Relaxed structures: La2Pd2PAsO2

In La2Pd2PAsO2, every As atom was replaced by N, Sb or Bi. Each began in the structure of La2Pd2PAsO2, and the atoms and the lattice relaxed within its symmetry.

La2Pd2PAsO2 (P4mm), relaxed in optPBE-vdW (VASP):
{"group": "P4mm", "cell": {"a": 4.243, "c": 8.279}, "sites": [["As", "1a", 0, 0, 0.4808], ["La", "1a", 0, 0, 0.9998], ["La", "1b", 0.5, 0.5, 0.2801], ["O", "2c", 0, 0.5, 0.1398], ["P", "1b", 0.5, 0.5, 0.7886], ["Pd", "2c", 0, 0.5, 0.6501]]}

La2Pd2PAsO2 (P4mm), relaxed in r2SCAN (our DFT code):
{"group": "P4mm", "cell": {"a": 4.201, "c": 8.314}, "sites": [["As", "1a", 0, 0, 0.4849], ["La", "1a", 0, 0, 0.0007], ["La", "1b", 0.5, 0.5, 0.2805], ["O", "2c", 0, 0.5, 0.1399], ["P", "1b", 0.5, 0.5, 0.7837], ["Pd", "2c", 0, 0.5, 0.6497]]}

La2Pd2PNO2 (P4mm), unstable to distortion according to a learned potential, relaxed in optPBE-vdW (VASP):
{"group": "P4mm", "cell": {"a": 4.24, "c": 7.707}, "sites": [["La", "1a", 0, 0, 0.9693], ["La", "1b", 0.5, 0.5, 0.2712], ["N", "1a", 0, 0, 0.5901], ["O", "2c", 0, 0.5, 0.1368], ["P", "1b", 0.5, 0.5, 0.7796], ["Pd", "2c", 0, 0.5, 0.6226]]}

La2Pd2PNO2 (P4mm), unstable to distortion according to a learned potential, relaxed in r2SCAN (our DFT code) (doubtful: this method may have relaxed the cell to another structure than the given one):
{"group": "P4mm", "cell": {"a": 4.272, "c": 7.676}, "sites": [["La", "1a", 0, 0, 0.9672], ["La", "1b", 0.5, 0.5, 0.261], ["N", "1a", 0, 0, 0.6512], ["O", "2c", 0, 0.5, 0.1331], ["P", "1b", 0.5, 0.5, 0.7504], ["Pd", "2c", 0, 0.5, 0.6165]]}

La2Pd2PNO2 (P4mm), unstable to distortion according to a learned potential, relaxed in HSE06 (our DFT code) (doubtful: this method may have relaxed the cell to another structure than the given one):
{"group": "P4mm", "cell": {"a": 4.253, "c": 7.692}, "sites": [["La", "1a", 0, 0, 0.9657], ["La", "1b", 0.5, 0.5, 0.2581], ["N", "1a", 0, 0, 0.6509], ["O", "2c", 0, 0.5, 0.132], ["P", "1b", 0.5, 0.5, 0.7528], ["Pd", "2c", 0, 0.5, 0.6187]]}

La2Pd2PSbO2 (P4mm), relaxed in optPBE-vdW (VASP):
{"group": "P4mm", "cell": {"a": 4.273, "c": 8.601}, "sites": [["La", "1a", 0, 0, 0.9959], ["La", "1b", 0.5, 0.5, 0.2625], ["O", "2c", 0, 0.5, 0.1323], ["P", "1b", 0.5, 0.5, 0.7969], ["Pd", "2c", 0, 0.5, 0.6661], ["Sb", "1a", 0, 0, 0.4771]]}

La2Pd2PSbO2 (P4mm), relaxed in r2SCAN (our DFT code):
{"group": "P4mm", "cell": {"a": 4.231, "c": 8.645}, "sites": [["La", "1a", 0, 0, 0.9968], ["La", "1b", 0.5, 0.5, 0.2627], ["O", "2c", 0, 0.5, 0.1322], ["P", "1b", 0.5, 0.5, 0.7925], ["Pd", "2c", 0, 0.5, 0.6658], ["Sb", "1a", 0, 0, 0.4808]]}

La2Pd2PSbO2 (P4mm), relaxed in HSE06 (our DFT code):
{"group": "P4mm", "cell": {"a": 4.239, "c": 8.546}, "sites": [["La", "1a", 0, 0, 0.9967], ["La", "1b", 0.5, 0.5, 0.2618], ["O", "2c", 0, 0.5, 0.1327], ["P", "1b", 0.5, 0.5, 0.7909], ["Pd", "2c", 0, 0.5, 0.6653], ["Sb", "1a", 0, 0, 0.4837]]}

La2Pd2PBiO2 (P4mm), relaxed in optPBE-vdW (VASP):
{"group": "P4mm", "cell": {"a": 4.276, "c": 8.803}, "sites": [["Bi", "1a", 0, 0, 0.4738], ["La", "1a", 0, 0, 0.9909], ["La", "1b", 0.5, 0.5, 0.2506], ["O", "2c", 0, 0.5, 0.1288], ["P", "1b", 0.5, 0.5, 0.8025], ["Pd", "2c", 0, 0.5, 0.6768]]}

La2Pd2PBiO2 (P4mm), relaxed in HSE06 (our DFT code):
{"group": "P4mm", "cell": {"a": 4.249, "c": 8.699}, "sites": [["Bi", "1a", 0, 0, 0.4799], ["La", "1a", 0, 0, 0.9925], ["La", "1b", 0.5, 0.5, 0.2516], ["O", "2c", 0, 0.5, 0.1298], ["P", "1b", 0.5, 0.5, 0.7953], ["Pd", "2c", 0, 0.5, 0.6751]]}

La2Pd2PSbO2 (P4mm), held on the lattice of La2Pd2PAsO2, relaxed in PBEsol (our DFT code):
{"group": "P4mm", "cell": {"a": 4.166, "c": 8.159}, "sites": [["La", "1a", 0, 0, 0.9945], ["La", "1b", 0.5, 0.5, 0.2692], ["O", "2c", 0, 0.5, 0.1342], ["P", "1b", 0.5, 0.5, 0.799], ["Pd", "2c", 0, 0.5, 0.6639], ["Sb", "1a", 0, 0, 0.4701]]}

La2Pd2PSbO2 (P4mm), held on the lattice of La2Pd2PAsO2, relaxed in optPBE-vdW (VASP):
{"group": "P4mm", "cell": {"a": 4.244, "c": 8.279}, "sites": [["La", "1a", 0, 0, 0.9949], ["La", "1b", 0.5, 0.5, 0.2677], ["O", "2c", 0, 0.5, 0.1338], ["P", "1b", 0.5, 0.5, 0.7998], ["Pd", "2c", 0, 0.5, 0.6641], ["Sb", "1a", 0, 0, 0.471]]}

La2Pd2PSbO2 (P4mm), held on the lattice of La2Pd2PAsO2, relaxed in r2SCAN (our DFT code):
{"group": "P4mm", "cell": {"a": 4.201, "c": 8.315}, "sites": [["La", "1a", 0, 0, 0.9956], ["La", "1b", 0.5, 0.5, 0.2677], ["O", "2c", 0, 0.5, 0.1336], ["P", "1b", 0.5, 0.5, 0.7956], ["Pd", "2c", 0, 0.5, 0.6641], ["Sb", "1a", 0, 0, 0.4747]]}

La2Pd2PSbO2 (P4mm), held on the lattice of La2Pd2PAsO2, relaxed in HSE06 (our DFT code):
{"group": "P4mm", "cell": {"a": 4.207, "c": 8.231}, "sites": [["La", "1a", 0, 0, 0.9957], ["La", "1b", 0.5, 0.5, 0.2668], ["O", "2c", 0, 0.5, 0.1342], ["P", "1b", 0.5, 0.5, 0.7944], ["Pd", "2c", 0, 0.5, 0.6633], ["Sb", "1a", 0, 0, 0.4772]]}
